Crystal record: TaVB2 (R-3m)

This crystal was modelled from TaWC2 (R-3m; itself made from TaC by substitution) by replacing W by V, then replacing C by B.

Method
PBE: plane-wave DFT (VASP), gave the structure
PET-OMat-S: machine-learned potential, relaxed for itself

Computing times, on virtual CPUs of a shared server
Method | k-points | One run
PBE (VASP) | 15×15×15 | 2.4 min on 1 CPU
PET-OMat-S | n/a | under 1 s on 1 CPU
One run is the wall time to compute the 4-atom cell from scratch, at fixed geometry with those k-points, plus any analysis of its bands, orbitals and charges, which differs between methods.

The density of states is a broadened average over interpolated bands, and can be 20% or more from the value at the Fermi level itself. The Fermi velocity is from interpolated bands, which at times puts it 10 to 20% too low.

Structure
The crystal is trigonal (R-3m). Its primitive cell in extended XYZ format, in Å:
4
Lattice="-3.1623 0 0 1.5811 -2.7386 0 1.5811 0.9129 5.0933" pbc="T T T"
B 0 0 3.915
B 0 -1.826 1.178
Ta 1.581 -0.913 2.547
V 0 0 0

Properties
Formation energy (eV/atom): PBE gives −0.508, PET-OMat-S gives −0.514
Volume per atom (Å³): PBE gives 11.03, PET-OMat-S gives 11.00
Bulk modulus (GPa): PET-OMat-S gives 238
Density of states at E_F (states/eV per atom): PBE gives 0.25
Mean Fermi velocity (10⁵ m/s): PBE gives 4.5

It has no band gap in PBE, and the states at the Fermi level are mainly V d and Ta d.

Stability
At 0 K, PET-OMat-S finds no imaginary vibration in a supercell of 32 atoms.